Relaxed structures: TiTaCo2

Films of TiTaCo2 with (110) faces were cut to different thicknesses. Each has the bulk's composition, and bare surfaces. The in-plane lattice was held at the bulk's, and all atoms relaxed.

TiTaCo2 (P4/mmm), relaxed in r2SCAN:
{"group": "P4/mmm", "cell": {"a": 2.828, "c": 6.62}, "sites": [["Co", "2h", 0.5, 0.5, 0.2196], ["Ta", "1b", 0, 0, 0.5], ["Ti", "1a", 0, 0, 0]]}

TiTaCo2 (P4/mmm), relaxed in PBEsol:
{"group": "P4/mmm", "cell": {"a": 2.823, "c": 6.543}, "sites": [["Co", "2h", 0.5, 0.5, 0.2208], ["Ta", "1b", 0, 0, 0.5], ["Ti", "1a", 0, 0, 0]]}

The (110) surface of TiTaCo2 (P4/mmm), 4.0 Å film, relaxed in r2SCAN:
8
Lattice="6.6197 0 0 0 4.0002 0 0 0 14.9961" pbc="T T F"
Ta 3.31 2 6.405
Ti 0 2 6.467
Co 1.733 0 6.736
Co 4.887 0 6.736
Co 1.733 2 8.26
Co 4.887 2 8.26
Ti 0 0 8.529
Ta 3.31 0 8.591

The (110) surface of TiTaCo2 (P4/mmm), 4.0 Å film, relaxed in PBEsol:
8
Lattice="6.5434 0 0 0 3.9923 0 0 0 14.9961" pbc="T T F"
Ta 3.272 1.996 6.419
Ti 0 1.996 6.462
Co 1.678 0 6.739
Co 4.865 0 6.739
Co 1.678 1.996 8.257
Co 4.865 1.996 8.257
Ti 0 0 8.534
Ta 3.272 0 8.577

The (110) surface of TiTaCo2 (P4/mmm), 6.0 Å film, relaxed in r2SCAN:
12
Lattice="6.6197 0 0 0 4.0002 0 0 0 16.9922" pbc="T T F"
Ti 0 2 6.337
Co 1.555 0 6.65
Co 5.065 0 6.65
Ta 3.31 2 6.566
Ti 0 0 8.496
Ta 3.31 0 8.496
Co 1.408 2 8.496
Co 5.212 2 8.496
Co 1.555 0 10.343
Co 5.065 0 10.343
Ta 3.31 2 10.427
Ti 0 2 10.655

The (110) surface of TiTaCo2 (P4/mmm), 6.0 Å film, relaxed in PBEsol:
12
Lattice="6.5434 0 0 0 3.9923 0 0 0 16.9922" pbc="T T F"
Ti 0 1.996 6.353
Ta 3.272 1.996 6.574
Co 1.533 0 6.651
Co 5.01 0 6.651
Ti 0 0 8.496
Ta 3.272 0 8.496
Co 1.4 1.996 8.496
Co 5.144 1.996 8.496
Co 1.533 0 10.341
Co 5.01 0 10.341
Ta 3.272 1.996 10.418
Ti 0 1.996 10.639

The (110) surface of TiTaCo2 (P4/mmm), 8.0 Å film, relaxed in r2SCAN:
16
Lattice="6.6197 0 0 0 4.0002 0 0 0 18.9884" pbc="T T F"
Ti 0 2 6.289
Ta 3.31 2 6.576
Co 1.613 0 6.662
Co 5.006 0 6.662
Ti 0 0 8.426
Co 1.417 2 8.463
Co 5.203 2 8.463
Ta 3.31 0 8.566
Ta 3.31 2 10.423
Co 1.417 0 10.525
Co 5.203 0 10.525
Ti 0 2 10.563
Co 1.613 2 12.326
Co 5.006 2 12.326
Ta 3.31 0 12.412
Ti 0 0 12.699

The (110) surface of TiTaCo2 (P4/mmm), 8.0 Å film, relaxed in PBEsol:
16
Lattice="6.5434 0 0 0 3.9923 0 0 0 18.9884" pbc="T T F"
Ti 0 1.996 6.31
Ta 3.272 1.996 6.6
Co 1.584 0 6.661
Co 4.959 0 6.661
Ti 0 0 8.436
Co 1.404 1.996 8.459
Co 5.139 1.996 8.459
Ta 3.272 0 8.569
Ta 3.272 1.996 10.419
Co 1.404 0 10.529
Co 5.139 0 10.529
Ti 0 1.996 10.552
Co 1.584 1.996 12.328
Co 4.959 1.996 12.328
Ta 3.272 0 12.388
Ti 0 0 12.679
